Relaxed structures: SnPbGe2

A uniaxial stress strained SnPbGe2 along [100]. Positive strain is tensile. Indices refer to the conventional cell of the ordered crystal (P-4m2). On the cubic axes of the simpler crystal in which Pb and Sn aren't told apart, [100] is of the type <110>. The atoms and the rest of the lattice relaxed, so that the only stress is the imposed one.

SnPbGe2 (P-4m2), -0.75% uniaxial strain along [100], relaxed in PBE (VASP):
{"group": "Pmm2", "cell": {"a": 4.441, "b": 4.478, "c": 6.354}, "sites": [["Ge", "1b", 0, 0.5, 0.7426], ["Ge", "1c", 0.5, 0, 0.2589], ["Pb", "1a", 0, 0, 0.9992], ["Sn", "1d", 0.5, 0.5, 0.4993]]}

SnPbGe2 (P-4m2), +0.75% uniaxial strain along [100], relaxed in PBE (VASP):
{"group": "Pmm2", "cell": {"a": 4.472, "b": 4.508, "c": 6.312}, "sites": [["Ge", "1b", 0, 0.5, 0.7426], ["Ge", "1c", 0.5, 0, 0.2588], ["Pb", "1a", 0, 0, 0.9992], ["Sn", "1d", 0.5, 0.5, 0.4994]]}

SnPbGe2 (P-4m2), +1.5% uniaxial strain along [100], relaxed in PBE (VASP):
{"group": "Pmm2", "cell": {"a": 4.471, "b": 4.541, "c": 6.289}, "sites": [["Ge", "1b", 0, 0.5, 0.7432], ["Ge", "1c", 0.5, 0, 0.2594], ["Pb", "1a", 0, 0, 0.9986], ["Sn", "1d", 0.5, 0.5, 0.4988]]}

SnPbGe2 (P-4m2), +1.5% uniaxial strain along [100], other dimensions held, relaxed in PBE (VASP):
{"group": "Pmm2", "cell": {"a": 4.474, "b": 4.541, "c": 6.333}, "sites": [["Ge", "1b", 0, 0.5, 0.7431], ["Ge", "1c", 0.5, 0, 0.2594], ["Pb", "1a", 0, 0, 0.9986], ["Sn", "1d", 0.5, 0.5, 0.4989]]}
